Relaxed structures: Ta3V2C5

In Ta3V2C5, one C atom in 15 (next to 3 Ta and 3 V) was replaced by B, P or Ge. All runs used one cell of 30 atoms, in which the atoms and the lattice relaxed.

Ta3V2C5 (C2/m), relaxed in r2SCAN:
{"group": "C2/m", "cell": {"a": 10.241, "b": 3.083, "c": 7.564, "beta": 119.48}, "sites": [["C", "2a", 0, 0, 0], ["C", "4i", 0.0967, 0.5, 0.3931], ["C", "4i", 0.1993, 0, 0.8067], ["Ta", "2c", 0, 0, 0.5], ["Ta", "4i", 0.1916, 0, 0.2833], ["V", "4i", 0.1131, 0.5, 0.9039]]}

Ta3V2C5 (C2/m), relaxed in PBEsol:
{"group": "C2/m", "cell": {"a": 10.178, "b": 3.067, "c": 7.509, "beta": 119.54}, "sites": [["C", "2a", 0, 0, 0], ["C", "4i", 0.0968, 0.5, 0.3925], ["C", "4i", 0.1988, 0, 0.8084], ["Ta", "2c", 0, 0, 0.5], ["Ta", "4i", 0.1944, 0, 0.2858], ["V", "4i", 0.1104, 0.5, 0.9037]]}

Ta3V2C5 (C2/m), relaxed in HSE06:
{"group": "C2/m", "cell": {"a": 10.194, "b": 3.069, "c": 7.532, "beta": 119.45}, "sites": [["C", "2a", 0, 0, 0], ["C", "4i", 0.0963, 0.5, 0.3924], ["C", "4i", 0.1987, 0, 0.8071], ["Ta", "2c", 0, 0, 0.5], ["Ta", "4i", 0.1915, 0, 0.2827], ["V", "4i", 0.1152, 0.5, 0.9053]]}

Ta3V2C5 (C2/m), relaxed in HISS:
{"group": "C2/m", "cell": {"a": 10.158, "b": 3.056, "c": 7.519, "beta": 119.41}, "sites": [["C", "2a", 0, 0, 0], ["C", "4i", 0.0965, 0.5, 0.393], ["C", "4i", 0.1987, 0, 0.8057], ["Ta", "2c", 0, 0, 0.5], ["Ta", "4i", 0.1896, 0, 0.2821], ["V", "4i", 0.1176, 0.5, 0.9072]]}

B substituting for C (next to 3 Ta and 3 V) in Ta3V2C5 (C2/m), 1 in 15, relaxed in r2SCAN:
30
Lattice="-5.1255 -4.6304 -0.0042 -5.1255 4.6304 -0.0042 3.7222 0 -6.5912" pbc="T T T"
C -1.398 1.543 -6.594
V -2.923 -3.087 -5.967
V -2.868 -0.067 -5.974
V -2.868 3.154 -5.974
B -4.142 1.543 -5.361
C -4.169 -1.546 -5.321
C 0.957 0.002 -5.316
Ta -0.502 -1.534 -4.708
Ta -5.628 -0.009 -4.712
Ta -0.489 1.543 -4.725
C -1.875 -3.087 -3.995
C -1.878 0.001 -3.996
C -1.878 3.086 -3.996
Ta -3.264 -4.627 -3.301
Ta -3.264 -1.547 -3.301
Ta -3.267 1.543 -3.279
C -4.659 -3.087 -2.601
C -4.657 0.002 -2.593
C -4.657 3.085 -2.593
Ta -6.04 -1.543 -1.888
Ta -0.915 -0.001 -1.883
Ta -6.046 1.543 -1.857
C -2.366 -1.543 -1.272
C -7.492 -0.001 -1.277
C -2.363 1.543 -1.272
V -3.675 -3.087 -0.66
V -3.611 0 -0.635
V -3.611 3.086 -0.635
C -5.122 -4.621 -0.007
C -5.122 -1.553 -0.007

B substituting for C (next to 3 Ta and 3 V) in Ta3V2C5 (C2/m), 1 in 15, relaxed in PBEsol:
30
Lattice="-5.0931 -4.6074 -0.0057 -5.0931 4.6074 -0.0057 3.6967 0 -6.5395" pbc="T T T"
C -1.396 1.536 -6.542
V -2.879 -3.072 -5.921
V -2.815 -0.077 -5.932
V -2.815 3.149 -5.932
C -4.132 -1.537 -5.291
C 0.961 0.001 -5.286
B -4.102 1.536 -5.333
Ta -0.486 -1.523 -4.655
Ta -5.579 -0.012 -4.661
Ta -0.469 1.536 -4.67
C -1.86 -3.072 -3.967
C -1.866 0.002 -3.97
C -1.866 3.07 -3.97
Ta -3.245 -4.605 -3.273
Ta -3.245 -1.539 -3.273
Ta -3.243 1.536 -3.249
C -4.635 -3.072 -2.582
C -4.633 0.003 -2.573
C -4.633 3.069 -2.573
Ta -6.02 -1.536 -1.891
Ta -0.927 0 -1.886
Ta -6.026 1.536 -1.862
C -7.458 0 -1.256
C -2.361 1.536 -1.251
C -2.364 -1.536 -1.25
V -3.691 -3.072 -0.662
V -3.619 0.006 -0.633
V -3.619 3.065 -0.633
C -5.086 -4.595 -0.009
C -5.086 -1.548 -0.009

B substituting for C (next to 3 Ta and 3 V) in Ta3V2C5 (C2/m), 1 in 15, relaxed in HSE06:
30
Lattice="-5.101 -4.6093 -0.0062 -5.101 4.6093 -0.0062 3.7019 0 -6.5651" pbc="T T T"
C -1.394 1.536 -6.568
V -2.937 -3.073 -5.956
V -2.856 -0.092 -5.966
V -2.856 3.165 -5.966
B -4.113 1.536 -5.355
C -4.145 -1.539 -5.302
C 0.956 0.003 -5.295
Ta -0.5 -1.521 -4.693
Ta -5.601 -0.015 -4.7
Ta -0.486 1.536 -4.711
C -1.867 -3.073 -3.985
C -1.872 0.001 -3.984
C -1.872 3.072 -3.984
Ta -3.249 -4.607 -3.288
Ta -3.249 -1.539 -3.288
Ta -3.253 1.536 -3.26
C -4.636 -3.073 -2.587
C -4.638 0.003 -2.585
C -4.638 3.07 -2.585
Ta -6.013 -1.534 -1.884
Ta -0.912 -0.002 -1.878
Ta -6.024 1.536 -1.843
C -2.365 -1.536 -1.262
C -7.466 0 -1.268
C -2.356 1.536 -1.266
V -3.668 -3.073 -0.654
V -3.577 -0.005 -0.624
V -3.577 3.078 -0.624
C -5.096 -4.593 -0.01
C -5.096 -1.553 -0.01

P substituting for C (next to 3 Ta and 3 V) in Ta3V2C5 (C2/m), 1 in 15, relaxed in r2SCAN:
30
Lattice="-5.1735 -4.6864 -0.0158 -5.1735 4.6864 -0.0158 3.7422 0 -6.603" pbc="T T T"
C -1.447 1.562 -6.598
V -2.982 -3.124 -6.039
V -2.786 -0.316 -6.042
V -2.786 3.441 -6.042
P -4.044 1.562 -5.504
C -4.228 -1.579 -5.337
C 0.946 0.016 -5.321
Ta -0.501 1.562 -4.75
Ta -0.564 -1.531 -4.666
Ta -5.737 -0.031 -4.682
C -1.901 -3.124 -3.986
C -1.914 -0.002 -4.003
C -1.914 3.126 -4.003
Ta -3.298 -1.573 -3.282
Ta -8.472 0.011 -3.298
Ta -3.288 1.562 -3.14
C -4.719 -3.124 -2.664
C -4.725 0.006 -2.617
C -4.725 3.119 -2.617
Ta -6.094 -1.582 -1.945
Ta -0.92 0.02 -1.929
Ta -6.132 1.562 -1.836
C -2.385 -1.536 -1.274
C -7.559 -0.026 -1.29
C -2.367 1.562 -1.249
V -4.007 -3.124 -0.695
V -3.632 0.007 -0.68
V -3.632 3.117 -0.68
C -5.152 -4.633 -0.032
C -5.152 -1.615 -0.032

P substituting for C (next to 3 Ta and 3 V) in Ta3V2C5 (C2/m), 1 in 15, relaxed in PBEsol:
30
Lattice="-5.1382 -4.6618 -0.0169 -5.1382 4.6618 -0.0169 3.7151 0 -6.5511" pbc="T T T"
C -1.457 1.554 -6.539
V -2.932 -3.108 -5.981
V -2.743 -0.306 -5.987
V -2.743 3.414 -5.987
P -3.996 1.554 -5.489
C -4.19 -1.57 -5.305
C 0.948 0.016 -5.288
Ta -0.492 1.554 -4.69
Ta -0.54 -1.523 -4.62
Ta -5.678 -0.031 -4.637
C -1.887 -3.108 -3.961
C -1.906 0 -3.98
C -1.906 3.107 -3.98
Ta -3.281 -1.562 -3.268
Ta -8.42 0.008 -3.285
Ta -3.268 1.554 -3.125
C -4.695 -3.108 -2.647
C -4.697 0.005 -2.59
C -4.697 3.103 -2.59
Ta -6.073 -1.573 -1.936
Ta -0.935 0.019 -1.919
Ta -6.104 1.554 -1.845
C -7.52 -0.021 -1.266
C -2.382 -1.533 -1.249
C -2.369 1.554 -1.226
V -3.97 -3.108 -0.716
V -3.633 0.005 -0.668
V -3.633 3.103 -0.668
C -5.107 -4.606 -0.036
C -5.107 -1.61 -0.036

P substituting for C (next to 3 Ta and 3 V) in Ta3V2C5 (C2/m), 1 in 15, relaxed in HSE06:
30
Lattice="-5.1581 -4.6655 -0.0206 -5.1581 4.6655 -0.0206 3.7248 0 -6.5657" pbc="T T T"
C -1.441 1.555 -6.568
V -3.006 -3.11 -6.023
V -2.778 -0.334 -6.016
V -2.778 3.444 -6.016
P -4.016 1.555 -5.514
C -4.212 -1.568 -5.308
C 0.946 0.013 -5.288
Ta -5.713 -0.028 -4.669
Ta -0.491 1.555 -4.74
Ta -0.555 -1.527 -4.648
C -1.895 -3.11 -3.973
C -1.912 -0.002 -3.99
C -1.912 3.112 -3.99
Ta -8.447 0.011 -3.27
Ta -3.289 -1.566 -3.25
Ta -3.295 1.555 -3.11
C -4.704 -3.11 -2.652
C -4.722 0.007 -2.613
C -4.722 3.104 -2.613
Ta -6.071 -1.574 -1.95
Ta -0.913 0.019 -1.93
Ta -6.123 1.555 -1.827
C -2.384 -1.528 -1.253
C -7.542 -0.027 -1.273
C -2.354 1.555 -1.241
V -4.03 -3.11 -0.68
V -3.619 0.001 -0.681
V -3.619 3.109 -0.681
C -5.147 -4.602 -0.037
C -5.147 -1.618 -0.037

Ge substituting for C (next to 3 Ta and 3 V) in Ta3V2C5 (C2/m), 1 in 15, relaxed in r2SCAN:
30
Lattice="-5.1731 -4.7049 -0.0231 -5.1731 4.7049 -0.0231 3.7326 0 -6.615" pbc="T T T"
C -1.481 1.568 -6.6
V -2.983 -3.137 -6.063
V -2.779 -0.371 -6.073
V -2.779 3.508 -6.073
Ge -4 1.568 -5.568
C -4.231 -1.588 -5.353
C 0.942 0.02 -5.33
Ta -0.497 1.568 -4.759
Ta -0.566 -1.532 -4.663
Ta -5.739 -0.037 -4.686
C -1.902 -3.137 -3.986
C -1.926 -0.008 -4.018
C -1.926 3.145 -4.018
Ta -3.3 -1.585 -3.281
Ta -8.474 0.016 -3.304
Ta -3.298 1.568 -3.136
C -4.732 -3.137 -2.693
C -4.732 0.008 -2.624
C -4.732 3.129 -2.624
Ta -6.106 -1.593 -1.967
Ta -0.933 0.024 -1.944
Ta -6.141 1.568 -1.835
C -2.386 -1.534 -1.275
C -7.559 -0.035 -1.298
C -2.379 1.568 -1.253
V -4.031 -3.137 -0.749
V -3.65 0.019 -0.687
V -3.65 3.117 -0.687
C -5.138 -4.632 -0.042
C -5.138 -1.642 -0.042

Ge substituting for C (next to 3 Ta and 3 V) in Ta3V2C5 (C2/m), 1 in 15, relaxed in PBEsol:
30
Lattice="-5.1375 -4.6808 -0.0247 -5.1375 4.6808 -0.0247 3.7046 0 -6.5624" pbc="T T T"
C -1.499 1.56 -6.538
V -2.936 -3.121 -6.008
V -2.731 -0.363 -6.022
V -2.731 3.483 -6.022
Ge -3.953 1.56 -5.549
C -4.194 -1.58 -5.321
C 0.943 0.02 -5.296
Ta -0.494 1.56 -4.7
Ta -0.545 -1.522 -4.616
Ta -5.682 -0.038 -4.641
C -1.887 -3.121 -3.964
C -1.92 -0.004 -3.994
C -1.92 3.125 -3.994
Ta -3.285 -1.573 -3.272
Ta -8.423 0.013 -3.297
Ta -3.278 1.56 -3.112
C -4.709 -3.121 -2.676
C -4.704 0.006 -2.598
C -4.704 3.115 -2.598
Ta -6.082 -1.583 -1.959
Ta -0.945 0.023 -1.934
Ta -6.116 1.56 -1.843
C -7.521 -0.029 -1.274
C -2.384 -1.531 -1.25
C -2.38 1.56 -1.227
V -3.992 -3.121 -0.773
V -3.647 0.009 -0.672
V -3.647 3.112 -0.672
C -5.09 -4.604 -0.048
C -5.09 -1.637 -0.048

Ge substituting for C (next to 3 Ta and 3 V) in Ta3V2C5 (C2/m), 1 in 15, relaxed in HSE06:
30
Lattice="-5.1517 -4.6875 -0.0289 -5.1517 4.6875 -0.0289 3.7094 0 -6.5747" pbc="T T T"
C -1.498 1.562 -6.556
V -3.002 -3.125 -6.042
V -2.767 -0.397 -6.037
V -2.767 3.522 -6.037
Ge -3.953 1.562 -5.59
C -4.206 -1.58 -5.327
C 0.945 0.017 -5.298
Ta -5.701 -0.031 -4.67
Ta -0.487 1.562 -4.743
Ta -0.549 -1.531 -4.641
C -1.895 -3.125 -3.967
C -1.923 -0.012 -4.007
C -1.923 3.137 -4.007
Ta -8.441 0.015 -3.271
Ta -3.289 -1.577 -3.242
Ta -3.299 1.562 -3.112
C -4.716 -3.125 -2.688
C -4.722 0.009 -2.62
C -4.722 3.116 -2.62
Ta -6.086 -1.59 -1.97
Ta -0.934 0.028 -1.941
Ta -6.117 1.562 -1.837
C -7.534 -0.035 -1.276
C -2.382 -1.527 -1.247
C -2.37 1.562 -1.244
V -4.045 -3.125 -0.747
V -3.645 0.027 -0.696
V -3.645 3.098 -0.696
C -5.121 -4.602 -0.05
C -5.121 -1.648 -0.05

Ge substituting for C (next to 3 Ta and 3 V) in Ta3V2C5 (C2/m), 1 in 15, relaxed in HISS:
30
Lattice="-5.1357 -4.6726 -0.0322 -5.1357 4.6726 -0.0322 3.6936 0 -6.5574" pbc="T T T"
C -1.502 1.558 -6.539
V -3.024 -3.115 -6.035
V -2.786 -0.414 -6.033
V -2.786 3.529 -6.033
Ge -3.934 1.558 -5.591
C -4.195 -1.571 -5.303
C 0.941 0.014 -5.271
Ta -0.485 1.558 -4.752
Ta -5.686 -0.034 -4.679
Ta -0.55 -1.523 -4.647
C -1.89 -3.115 -3.954
C -1.913 -0.014 -3.996
C -1.913 3.129 -3.996
Ta -3.271 -1.569 -3.207
Ta -8.407 0.011 -3.239
Ta -3.297 1.558 -3.086
C -4.698 -3.115 -2.688
C -4.713 0.009 -2.639
C -4.713 3.106 -2.639
Ta -6.038 -1.567 -1.978
Ta -0.903 0.009 -1.946
Ta -6.063 1.558 -1.842
C -7.495 -0.032 -1.274
C -2.36 -1.526 -1.241
C -2.346 1.558 -1.242
V -4.052 -3.115 -0.737
V -3.667 0.007 -0.696
V -3.667 3.108 -0.696
C -5.117 -4.582 -0.052
C -5.117 -1.649 -0.052
